Relaxed structures: Ga2O3

Hydrostatic pressure was applied to Ga2O3. The atoms and the lattice relaxed at each pressure.

Ga2O3 (R-3), relaxed in r2SCAN+D3(BJ) (VASP):
{"group": "R-3", "cell": {"a": 5.028, "c": 13.824}, "sites": [["Ga", "3a", 0, 0, 0], ["Ga", "3b", 0, 0, 0.5], ["Ga", "6c", 0, 0, 0.2005], ["O", "18f", 0.015, 0.7016, 0.0911]]}

Ga2O3 (R-3), relaxed in LDA (SIESTA):
{"group": "R-3", "cell": {"a": 5.021, "c": 13.784}, "sites": [["Ga", "3a", 0, 0, 0], ["Ga", "3b", 0, 0, 0.5], ["Ga", "6c", 0, 0, 0.2017], ["O", "18f", 0.016, 0.7028, 0.0912]]}

Ga2O3 (R-3), at 3 GPa, relaxed in r2SCAN (our DFT code):
{"group": "R-3", "cell": {"a": 5.004, "c": 13.74}, "sites": [["Ga", "3a", 0, 0, 0], ["Ga", "3b", 0, 0, 0.5], ["Ga", "6c", 0, 0, 0.2014], ["O", "18f", 0.0151, 0.3141, 0.0908]]}

Ga2O3 (R-3), at 3 GPa, relaxed in PBEsol (our DFT code):
{"group": "R-3", "cell": {"a": 5.014, "c": 13.784}, "sites": [["Ga", "3a", 0, 0, 0], ["Ga", "3b", 0, 0, 0.5], ["Ga", "6c", 0, 0, 0.2006], ["O", "18f", 0.0154, 0.314, 0.0908]]}

Ga2O3 (R-3), at 3 GPa, relaxed in r2SCAN+D3(BJ) (VASP):
{"group": "R-3", "cell": {"a": 5.009, "c": 13.715}, "sites": [["Ga", "3a", 0, 0, 0], ["Ga", "3b", 0, 0, 0.5], ["Ga", "6c", 0, 0, 0.2013], ["O", "18f", 0.0156, 0.3143, 0.0907]]}

Ga2O3 (R-3), at 3 GPa, relaxed in rMS-RPBEl (VASP):
{"group": "R-3", "cell": {"a": 5.056, "c": 13.946}, "sites": [["Ga", "3a", 0, 0, 0], ["Ga", "3b", 0, 0, 0.5], ["Ga", "6c", 0, 0, 0.1999], ["O", "18f", 0.0136, 0.6998, 0.0911]]}

Ga2O3 (R-3), at 3 GPa, relaxed in LDA (SIESTA):
{"group": "R-3", "cell": {"a": 5.002, "c": 13.659}, "sites": [["Ga", "3a", 0, 0, 0], ["Ga", "3b", 0, 0, 0.5], ["Ga", "6c", 0, 0, 0.2028], ["O", "18f", 0.0167, 0.7024, 0.0907]]}

Ga2O3 (R-3), at 6 GPa, relaxed in r2SCAN (our DFT code):
{"group": "R-3", "cell": {"a": 4.987, "c": 13.638}, "sites": [["Ga", "3a", 0, 0, 0], ["Ga", "3b", 0, 0, 0.5], ["Ga", "6c", 0, 0, 0.2021], ["O", "18f", 0.0156, 0.3149, 0.0904]]}

Ga2O3 (R-3), at 6 GPa, relaxed in PBEsol (our DFT code):
{"group": "R-3", "cell": {"a": 4.995, "c": 13.672}, "sites": [["Ga", "3a", 0, 0, 0], ["Ga", "3b", 0, 0, 0.5], ["Ga", "6c", 0, 0, 0.2015], ["O", "18f", 0.016, 0.7011, 0.0904]]}

Ga2O3 (R-3), at 6 GPa, relaxed in r2SCAN+D3(BJ) (VASP):
{"group": "R-3", "cell": {"a": 4.992, "c": 13.616}, "sites": [["Ga", "3a", 0, 0, 0], ["Ga", "3b", 0, 0, 0.5], ["Ga", "6c", 0, 0, 0.2019], ["O", "18f", 0.0161, 0.315, 0.0903]]}

Ga2O3 (R-3), at 6 GPa, relaxed in rMS-RPBEl (VASP):
{"group": "R-3", "cell": {"a": 5.031, "c": 13.801}, "sites": [["Ga", "3a", 0, 0, 0], ["Ga", "3b", 0, 0, 0.5], ["Ga", "6c", 0, 0, 0.2029], ["O", "18f", 0.0149, 0.3152, 0.0904]]}

Ga2O3 (R-3), at 6 GPa, relaxed in LDA (SIESTA):
{"group": "R-3", "cell": {"a": 4.984, "c": 13.541}, "sites": [["Ga", "3a", 0, 0, 0], ["Ga", "3b", 0, 0, 0.5], ["Ga", "6c", 0, 0, 0.2038], ["O", "18f", 0.0173, 0.702, 0.0902]]}

Ga2O3 (R-3), at 9 GPa, relaxed in r2SCAN (our DFT code):
{"group": "R-3", "cell": {"a": 4.97, "c": 13.542}, "sites": [["Ga", "3a", 0, 0, 0], ["Ga", "3b", 0, 0, 0.5], ["Ga", "6c", 0, 0, 0.2028], ["O", "18f", 0.0162, 0.3156, 0.0901]]}

Ga2O3 (R-3), at 9 GPa, relaxed in PBEsol (our DFT code):
{"group": "R-3", "cell": {"a": 4.977, "c": 13.568}, "sites": [["Ga", "3a", 0, 0, 0], ["Ga", "3b", 0, 0, 0.5], ["Ga", "6c", 0, 0, 0.2022], ["O", "18f", 0.0166, 0.7009, 0.09]]}

Ga2O3 (R-3), at 9 GPa, relaxed in r2SCAN+D3(BJ) (VASP):
{"group": "R-3", "cell": {"a": 4.975, "c": 13.527}, "sites": [["Ga", "3a", 0, 0, 0], ["Ga", "3b", 0, 0, 0.5], ["Ga", "6c", 0, 0, 0.2024], ["O", "18f", 0.0166, 0.3157, 0.0899]]}

Ga2O3 (R-3), at 9 GPa, relaxed in rMS-RPBEl (VASP):
{"group": "R-3", "cell": {"a": 5.008, "c": 13.7}, "sites": [["Ga", "3a", 0, 0, 0], ["Ga", "3b", 0, 0, 0.5], ["Ga", "6c", 0, 0, 0.2023], ["O", "18f", 0.0152, 0.6993, 0.09]]}

Ga2O3 (R-3), at 9 GPa, relaxed in LDA (SIESTA):
{"group": "R-3", "cell": {"a": 4.968, "c": 13.43}, "sites": [["Ga", "3a", 0, 0, 0], ["Ga", "3b", 0, 0, 0.5], ["Ga", "6c", 0, 0, 0.2048], ["O", "18f", 0.0171, 0.6488, 0.7564]]}
